Relaxed structures: HfWTi2O8

A uniaxial stress strained HfWTi2O8 along [010]. Positive strain is tensile. Indices refer to the conventional cell of the ordered crystal (Imm2). On the tetragonal axes of the simpler crystal in which Hf and W aren't told apart, [010] is of the type <100>. The atoms and the rest of the lattice relaxed, so that the only stress is the imposed one.

HfWTi2O8 (Imm2), spin-polarized, relaxed in PBEsol (Quantum ESPRESSO):
{"group": "Imm2", "cell": {"a": 6.595, "b": 6.714, "c": 6.03}, "sites": [["Hf", "2b", 0, 0.5, 0.4949], ["O", "4c", 0.2013, 0.5, 0.2397], ["O", "4c", 0.2022, 0.5, 0.7609], ["O", "4d", 0, 0.1916, 0.4973], ["O", "4d", 0, 0.199, 0.0042], ["Ti", "2a", 0, 0, 0.7544], ["Ti", "2b", 0, 0.5, 0.002], ["W", "2a", 0, 0, 0.2446]]}

HfWTi2O8 (Imm2), -0.8% uniaxial strain along [010], spin-polarized, relaxed in r2SCAN (VASP):
{"group": "Imm2", "cell": {"a": 6.585, "b": 6.623, "c": 6.147}, "sites": [["Hf", "2b", 0, 0.5, 0.4942], ["O", "4c", 0.1983, 0.5, 0.2406], ["O", "4c", 0.2015, 0.5, 0.7591], ["O", "4d", 0, 0.1897, 0.5053], ["O", "4d", 0, 0.1966, 0.9965], ["Ti", "2a", 0, 0, 0.7545], ["Ti", "2b", 0, 0.5, 0.0013], ["W", "2a", 0, 0, 0.2469]]}

HfWTi2O8 (Imm2), -0.8% uniaxial strain along [010], spin-polarized, relaxed in PBEsol (Quantum ESPRESSO):
{"group": "Imm2", "cell": {"a": 6.591, "b": 6.66, "c": 6.051}, "sites": [["Hf", "2b", 0, 0.5, 0.4946], ["O", "4c", 0.2011, 0.5, 0.2398], ["O", "4c", 0.2021, 0.5, 0.7606], ["O", "4d", 0, 0.1908, 0.4981], ["O", "4d", 0, 0.1992, 0.0036], ["Ti", "2a", 0, 0, 0.7549], ["Ti", "2b", 0, 0.5, 0.0017], ["W", "2a", 0, 0, 0.2445]]}

HfWTi2O8 (Imm2), -1.6% uniaxial strain along [010], spin-polarized, relaxed in r2SCAN (VASP):
{"group": "Imm2", "cell": {"a": 6.569, "b": 6.579, "c": 6.171}, "sites": [["Hf", "2b", 0, 0.5, 0.0063], ["O", "4c", 0.1891, 0, 0.4938], ["O", "4c", 0.1962, 0, 0.0039], ["O", "4d", 0, 0.2986, 0.741], ["O", "4d", 0, 0.3019, 0.2594], ["Ti", "2a", 0, 0, 0.2457], ["Ti", "2b", 0, 0.5, 0.4991], ["W", "2a", 0, 0, 0.7528]]}

HfWTi2O8 (Imm2), -1.6% uniaxial strain along [010], spin-polarized, relaxed in PBEsol (Quantum ESPRESSO):
{"group": "Imm2", "cell": {"a": 6.586, "b": 6.607, "c": 6.075}, "sites": [["Hf", "2b", 0, 0.5, 0.4942], ["O", "4c", 0.2009, 0.5, 0.24], ["O", "4c", 0.2019, 0.5, 0.7602], ["O", "4d", 0, 0.1899, 0.499], ["O", "4d", 0, 0.1993, 0.003], ["Ti", "2a", 0, 0, 0.7556], ["Ti", "2b", 0, 0.5, 0.0013], ["W", "2a", 0, 0, 0.2445]]}

HfWTi2O8 (Imm2), -2.4% uniaxial strain along [010], spin-polarized, relaxed in r2SCAN (VASP):
{"group": "Imm2", "cell": {"a": 6.516, "b": 6.574, "c": 6.197}, "sites": [["Hf", "2b", 0, 0.5, 0.0069], ["O", "4c", 0.1886, 0, 0.493], ["O", "4c", 0.1957, 0, 0.0041], ["O", "4d", 0, 0.2988, 0.741], ["O", "4d", 0, 0.3021, 0.2594], ["Ti", "2a", 0, 0, 0.2462], ["Ti", "2b", 0, 0.5, 0.4993], ["W", "2a", 0, 0, 0.7524]]}

HfWTi2O8 (Imm2), -2.4% uniaxial strain along [010], spin-polarized, relaxed in PBEsol (Quantum ESPRESSO):
{"group": "Imm2", "cell": {"a": 6.553, "b": 6.581, "c": 6.101}, "sites": [["Hf", "2b", 0, 0.5, 0.0064], ["O", "4c", 0.1888, 0, 0.4999], ["O", "4c", 0.1993, 0, 0.9976], ["O", "4d", 0, 0.2983, 0.7401], ["O", "4d", 0, 0.2993, 0.26], ["Ti", "2a", 0, 0, 0.2437], ["Ti", "2b", 0, 0.5, 0.4992], ["W", "2a", 0, 0, 0.7554]]}

HfWTi2O8 (Imm2), -2.4% uniaxial strain along [010], other dimensions held, spin-polarized, relaxed in r2SCAN (VASP):
{"group": "Imm2", "cell": {"a": 6.516, "b": 6.589, "c": 6.122}, "sites": [["Hf", "2b", 0, 0.5, 0.0063], ["O", "4c", 0.1891, 0, 0.4934], ["O", "4c", 0.1975, 0, 0.0042], ["O", "4d", 0, 0.2982, 0.741], ["O", "4d", 0, 0.3014, 0.2596], ["Ti", "2a", 0, 0, 0.245], ["Ti", "2b", 0, 0.5, 0.4994], ["W", "2a", 0, 0, 0.7529]]}

HfWTi2O8 (Imm2), -2.4% uniaxial strain along [010], other dimensions held, spin-polarized, relaxed in PBEsol (Quantum ESPRESSO):
{"group": "Imm2", "cell": {"a": 6.553, "b": 6.595, "c": 6.03}, "sites": [["Hf", "2b", 0, 0.5, 0.0058], ["O", "4c", 0.19, 0, 0.4999], ["O", "4c", 0.2001, 0, 0.998], ["O", "4d", 0, 0.2973, 0.7397], ["O", "4d", 0, 0.2987, 0.2602], ["Ti", "2a", 0, 0, 0.2441], ["Ti", "2b", 0, 0.5, 0.4989], ["W", "2a", 0, 0, 0.7554]]}
